LiMgIrSn (F-43m)

LiMgIrSn was modelled from LiMgPtSn (F-43m) by replacing Pt by Ir.

How was it computed?
r2SCAN: meta-GGA DFT (our DFT code), gave the structure
HSE06: hybrid DFT (our DFT code), relaxed for itself

Computing times, on virtual CPUs of a shared AMD EPYC server
Method | k-points | One run
r2SCAN (our DFT code) | 11×11×11 | 28 s on 1 CPU
OFR2 (VASP) | 11×11×11 | not given
revTPSS (VASP) | 11×11×11 | not given
HSE06 (our DFT code) | 9×9×9 | 28 s on 4 CPUs
HISS (our DFT code) | 9×9×9 | 43 s on 4 CPUs
One run is the wall time to compute the 4-atom cell from scratch, at fixed geometry with those k-points, plus any analysis of its bands, orbitals and charges, which differs between methods.

The plasma energy is the unscreened one, from the bands' slopes on the Fermi surface, which was sampled on a fine grid of its own, and not on the k-mesh. It is not the plasmon's energy, which is shifted by transitions between bands. Among metals that have been measured, Drude fits to optical data mostly come within 10% of such values for simple and noble metals. They are up to about 40% lower for transition metals and their compounds, and lower still for strongly correlated ones. Spin-orbit coupling can matter with Ir: in tests on metals with 5d elements, it lowered the plasma energy by 5% typically and 17% at most. The resistivity is only the part that phonons cause in a perfect, ordered crystal, by the Boltzmann equation with harmonic phonons and no thermal expansion. In tests, half of 74 compounds measured 1.1 to 2 times r2SCAN's value, or 1.2 to 2.1 times PBEsol's, in part from their defects. A quarter measured more, carbides often several times as much, and a few about a third less than was computed. Spin-orbit coupling is left out, and can matter with Ir: in tests with Ta, W, Re, Ir and Pt, leaving it out put the resistivity 4 to 36% low. HSE06 tends to make a metal's bands too wide and its moments too large, so a GGA is often nearer to measurement.

Where are the atoms?
The crystal is cubic, F-43m (No. 216), with a = 6.374 Å. Its sites are Li 4a (0, 0, 0); Mg 4c (1/4, 1/4, 1/4); Sn 4d (1/4, 1/4, 3/4); Ir 4b (0, 0, 1/2).

What is known of its stability?
At 0 K, r2SCAN finds no imaginary vibration in a supercell of 256 atoms.

What does the calculation predict?
Formation energy (eV/atom): r2SCAN gives −0.486, HSE06 gives −0.523
Volume per atom (Å³): r2SCAN gives 16.19, HSE06 gives 16.07
Resistivity from phonons at 300 K (mean over directions), in μΩ cm: r2SCAN gives 10.4
Drude plasma energy (mean over directions), in eV: r2SCAN gives 6.66

It has no band gap in r2SCAN, and the states at the Fermi level are mainly Ir d and Sn p. It has none in HSE06 or HISS either.